Computed properties of ZrTiCoSi2 (I-4m2)

This crystal was derived from ZrNbCoSi2 (I-4m2; itself made from Co2ZrSi2 by substitution) by replacing Nb by Ti.

Structure relaxed by r2SCAN in the program VASP. Also run on that structure: PBEsol+SOC (VASP). Relaxed separately: PBEsol (VASP).

Computing times, on virtual CPUs of a shared Intel Xeon server
Method | k-points | One run
r2SCAN (VASP) | 10×10×10 | not given
PBEsol (VASP) | 10×10×10 | not given
PBEsol+SOC (VASP) | 10×10×10 | not given
PBEsol+DMFT (w2dynamics) | 12×12×12 | 13 min on 8 CPUs
One run is the wall time to compute the 5-atom cell from scratch, at fixed geometry with those k-points, plus any analysis of its bands, orbitals and charges, which differs between methods. DMFT's k-points and times are for primitive cells, which can have fewer atoms, and one run covers its bands and all the iterations of its loop.

r2SCAN tends to overstate a metal's moments. The density of states is a broadened average over interpolated bands, and can be 20% or more from the value at the Fermi level itself. Bulk ZrTiCoSi2 was computed with parallel spins. At its relaxed geometry under PBEsol, the lower of two antiparallel starts ends within 15 meV per magnetic atom, so the true order is left open. That test may not hold for r2SCAN, which finds much larger moments.

{"space_group": "I-4m2 (No. 119)", "abc_angstrom": [3.797, 3.797, 10.662], "angles": [90, 90, 90], "sites": [["Si", "4e", 0, 0, 0.3917], ["Co", "2d", 0.5, 0, 0.25], ["Zr", "2a", 0, 0, 0], ["Ti", "2c", 0, 0.5, 0.25]]}

Property | Method and value
Formation energy (eV/atom) | r2SCAN gives −0.610, PBEsol gives −0.663
Spin moment per atom (μB) | r2SCAN gives 0.33, PBEsol gives 0.20, PBEsol+SOC gives 0.22
Volume per atom (Å³) | r2SCAN gives 15.37, PBEsol gives 14.96
Bulk modulus (GPa) | r2SCAN gives 151, PBEsol gives 157
Density of states at E_F (states/eV per atom) | r2SCAN gives 0.57, PBEsol gives 0.97, PBEsol+SOC gives 0.93
Shear modulus (GPa) | r2SCAN gives 61, PBEsol gives 51

It has no band gap in r2SCAN, and the states at the Fermi level are mainly Ti d, Co d and Zr d. Dynamical mean-field theory (PBEsol+DMFT in w2dynamics; U = 7.3 eV and J = 0.88 eV on Co d; U = 3.7 eV and J = 0.57 eV on Ti d) describes the paramagnet at 600 K. Such results depend on U and J. The paramagnet is a Fermi liquid. It has a mass enhancement of 1.4 and no large unscreened d moment.

At 0 K, PBEsol finds no imaginary vibration at the zone centre.